Relaxed structures: KIn5S8

One point defect at a time was put into KIn5S8: In vacancy (site 1 of 3); In vacancy (site 3 of 3); In interstitial. The perfect cell has 28 atoms. Its lattice was held, and the atoms relaxed.

KIn5S8 (C2/m), relaxed in PBEsol:
{"group": "C2/m", "cell": {"a": 18.985, "b": 3.848, "c": 9.197, "beta": 103.2}, "sites": [["In", "2d", 0, 0.5, 0.5], ["In", "4i", 0.1465, 0, 0.4126], ["In", "4i", 0.212, 0, 0.8384], ["K", "2a", 0, 0, 0], ["S", "4i", 0.0699, 0.5, 0.2837], ["S", "4i", 0.0848, 0, 0.628], ["S", "4i", 0.1641, 0.5, 0.9789], ["S", "4i", 0.2353, 0.5, 0.6503]]}

KIn5S8 (C2/m), relaxed in r2SCAN:
{"group": "C2/m", "cell": {"a": 19.099, "b": 3.877, "c": 9.315, "beta": 103.47}, "sites": [["In", "2d", 0, 0.5, 0.5], ["In", "4i", 0.1451, 0, 0.4094], ["In", "4i", 0.2128, 0, 0.8379], ["K", "2a", 0, 0, 0], ["S", "4i", 0.0686, 0.5, 0.2843], ["S", "4i", 0.0856, 0, 0.6244], ["S", "4i", 0.1645, 0.5, 0.9749], ["S", "4i", 0.2382, 0.5, 0.6545]]}

A neutral In vacancy (site 1 of 3) in KIn5S8 (C2/m), 28-atom cell, relaxed in PBEsol:
{"group": "P-1", "cell": {"a": 7.696, "b": 9.197, "c": 9.686, "alpha": 102.93, "beta": 101.46, "gamma": 90.0}, "sites": [["In", "1e", 0.5, 0.5, 0], ["In", "2i", 0.1595, 0.1923, 0.599], ["In", "2i", 0.2201, 0.6027, 0.7057], ["In", "2i", 0.2751, 0.4161, 0.2765], ["In", "2i", 0.3808, 0.8176, 0.4185], ["K", "2i", 0.2823, 0.9555, 0.0675], ["S", "2i", 0.0189, 0.2085, 0.1981], ["S", "2i", 0.0672, 0.0411, 0.33], ["S", "2i", 0.1296, 0.6512, 0.4621], ["S", "2i", 0.1888, 0.401, 0.8333], ["S", "2i", 0.2854, 0.6351, 0.1636], ["S", "2i", 0.3753, 0.3642, 0.5219], ["S", "2i", 0.4058, 0.0153, 0.6585], ["S", "2i", 0.4983, 0.2768, 0.1338]]}

A neutral In vacancy (site 1 of 3) in KIn5S8 (C2/m), 28-atom cell, relaxed in r2SCAN:
{"group": "P-1", "cell": {"a": 7.754, "b": 9.315, "c": 9.744, "alpha": 103.2, "beta": 101.48, "gamma": 90.0}, "sites": [["In", "1e", 0.5, 0.5, 0], ["In", "2i", 0.1569, 0.1938, 0.5931], ["In", "2i", 0.2165, 0.6062, 0.7099], ["In", "2i", 0.2771, 0.4151, 0.2737], ["In", "2i", 0.3852, 0.8151, 0.4241], ["K", "2i", 0.2832, 0.9565, 0.0702], ["S", "2i", 0.0197, 0.2133, 0.1916], ["S", "2i", 0.0608, 0.0443, 0.328], ["S", "2i", 0.1338, 0.6534, 0.4668], ["S", "2i", 0.1918, 0.4001, 0.8289], ["S", "2i", 0.2895, 0.6338, 0.1674], ["S", "2i", 0.3727, 0.3618, 0.5162], ["S", "2i", 0.4054, 0.0212, 0.6566], ["S", "2i", 0.4998, 0.7224, 0.8681]]}

A neutral In vacancy (site 3 of 3) in KIn5S8 (C2/m), 28-atom cell, spin-polarized, relaxed in PBEsol (doubtful: the cell, or its vacuum, may be too small for this result):
27
Lattice="0 7.6961 0 2.1069 0 -8.9529 -9.4926 -1.924 -0.0066" pbc="T T T"
S -1.448 5.689 -8.914
K 1.513 -0.091 -8.767
S -0.974 1.861 -8.821
K 1.582 3.874 -8.816
S -4.534 0.743 -8.675
In -2.209 -0.056 -7.524
In -2.17 3.808 -7.479
S -6.508 0.071 -6.449
S -6.515 3.846 -6.442
S -2.921 1.965 -5.831
S -3.094 5.807 -5.814
S -0.195 0.006 -5.721
S -0.138 3.875 -5.671
In -5.466 5.801 -5.204
In -5.31 1.972 -5.149
In -8.362 0.003 -4.452
In -8.334 3.896 -4.464
In -1.877 0.002 -3.797
In -1.85 3.836 -3.791
S -7.06 1.945 -3.307
S -4.238 3.957 -3.263
S -7.084 5.81 -3.316
S -4.271 0.072 -3.249
S -0.717 1.921 -2.581
S -0.728 5.785 -2.599
In -4.667 2.038 -1.787
S -6.483 2.755 -0.006

A neutral In interstitial in KIn5S8 (C2/m), 28-atom cell, relaxed in PBEsol:
29
Lattice="0 7.6961 0 2.1069 0 -8.9529 -9.4926 -1.924 -0.0066" pbc="T T T"
S -1.086 1.92 -8.763
K 2.017 3.881 -8.846
S -0.961 5.782 -8.696
K 1.095 0.118 -7.97
In -2.323 0.004 -7.407
In -2.159 3.848 -7.447
S -6.56 3.878 -6.372
S -6.491 -0.004 -6.337
S -0.059 3.819 -5.756
S -2.938 5.719 -5.751
S -3.025 1.976 -5.738
S -0.305 0.017 -5.466
In -5.415 1.967 -5.171
In -5.315 5.752 -5.218
In -8.406 3.826 -4.477
In -8.371 0.013 -4.431
In -1.88 3.816 -3.853
In -1.8 -0.001 -3.454
S -7.079 1.93 -3.26
S -7.035 5.76 -3.314
S -4.215 -0.013 -3.147
S -4.275 3.857 -3.11
S -0.679 1.993 -2.477
S -0.681 5.678 -2.513
In -5.106 1.929 -1.481
In -4.857 5.771 -1.473
In -8.119 5.679 -0.909
S -6.279 -0.037 -0.227
S -6.236 3.856 -0.147

A neutral In interstitial in KIn5S8 (C2/m), 28-atom cell, relaxed in r2SCAN:
29
Lattice="0 7.7544 0 2.148 0 -9.064 -9.5495 -1.9386 0.0235" pbc="T T T"
K 2.021 3.914 -8.959
S -1.082 1.935 -8.847
S -0.947 5.826 -8.772
K 1.128 0.123 -8.061
In -2.32 0.005 -7.473
In -2.147 3.876 -7.536
S -6.513 -0.02 -6.359
S -6.59 3.912 -6.387
S -3.063 1.999 -5.82
S -0.049 3.845 -5.811
S -2.983 5.741 -5.848
S -0.289 0.013 -5.523
In -5.445 1.973 -5.238
In -5.344 5.789 -5.213
In -8.413 0.015 -4.452
In -8.446 3.851 -4.497
In -1.894 3.851 -3.933
In -1.772 0 -3.489
S -7.083 1.942 -3.302
S -7.087 5.808 -3.314
S -4.185 -0.016 -3.144
S -4.258 3.906 -3.098
S -0.681 5.706 -2.583
S -0.685 2.029 -2.546
In -5.123 1.948 -1.494
In -4.853 5.823 -1.474
In -8.136 5.723 -0.852
S -6.282 -0.038 -0.238
S -6.25 3.881 -0.155
